Relaxed structures: HfZr

Films of HfZr with (10-10) faces were cut to different thicknesses. Each has the bulk's composition, and bare surfaces. Indices refer to the conventional cell of the ordered crystal (R-3m). On the cubic axes of the simpler crystal in which Zr and Hf aren't told apart, (10-10) is of the type {211}. The in-plane lattice was held at the bulk's, and all atoms relaxed.

The (10-10) surface of HfZr (R-3m), 3.6 Å film, relaxed in PBEsol (VASP):
8
Lattice="3.1397 0 0 0 15.366 0 0 0 15.7161" pbc="T T F"
Hf 1.57 9.152 6.406
Hf 1.57 12.128 6.826
Zr 1.57 15.244 7.1
Zr 1.57 2.996 7.842
Zr 0 7.248 7.874
Zr 0 10.366 8.616
Hf 0 13.482 8.891
Hf 0 1.092 9.31

The (10-10) surface of HfZr (R-3m), 4.5 Å film, relaxed in PBEsol (VASP):
10
Lattice="3.1397 0 0 0 15.366 0 0 0 16.6214" pbc="T T F"
Zr 1.57 5.06 6.945
Hf 1.57 12.661 6.945
Zr 0 10.154 7.148
Hf 0 2.537 7.247
Zr 1.57 0 8.311
Hf 1.57 7.683 8.311
Hf 0 12.829 9.375
Zr 0 5.212 9.473
Hf 1.57 2.705 9.676
Zr 1.57 10.306 9.676

The (10-10) surface of HfZr (R-3m), 5.4 Å film, relaxed in PBEsol (VASP):
12
Lattice="3.1397 0 0 0 15.366 0 0 0 17.5268" pbc="T T F"
Hf 1.57 12.738 6.71
Zr 1.57 5.139 6.822
Hf 0 2.721 7.542
Zr 0 10.348 7.485
Zr 1.57 15.328 8.18
Hf 1.57 7.639 8.363
Hf 0 12.848 9.164
Zr 0 5.16 9.346
Hf 1.57 2.401 9.985
Zr 1.57 10.14 10.041
Zr 0 15.349 10.705
Hf 0 7.75 10.816

The (10-10) surface of HfZr (R-3m), 6.3 Å film, relaxed in PBEsol (VASP):
14
Lattice="3.1397 0 0 0 15.366 0 0 0 18.4322" pbc="T T F"
Zr 1.57 5.198 6.66
Hf 1.57 12.808 6.708
Hf 0 2.7 7.322
Zr 0 10.335 7.325
Zr 1.57 15.333 8.54
Hf 1.57 7.656 8.598
Zr 0 5.122 9.216
Hf 0 12.805 9.216
Hf 1.57 2.588 9.834
Zr 1.57 10.277 9.892
Hf 0 7.544 11.11
Zr 0 15.275 11.107
Hf 1.57 12.802 11.724
Zr 1.57 5.046 11.772
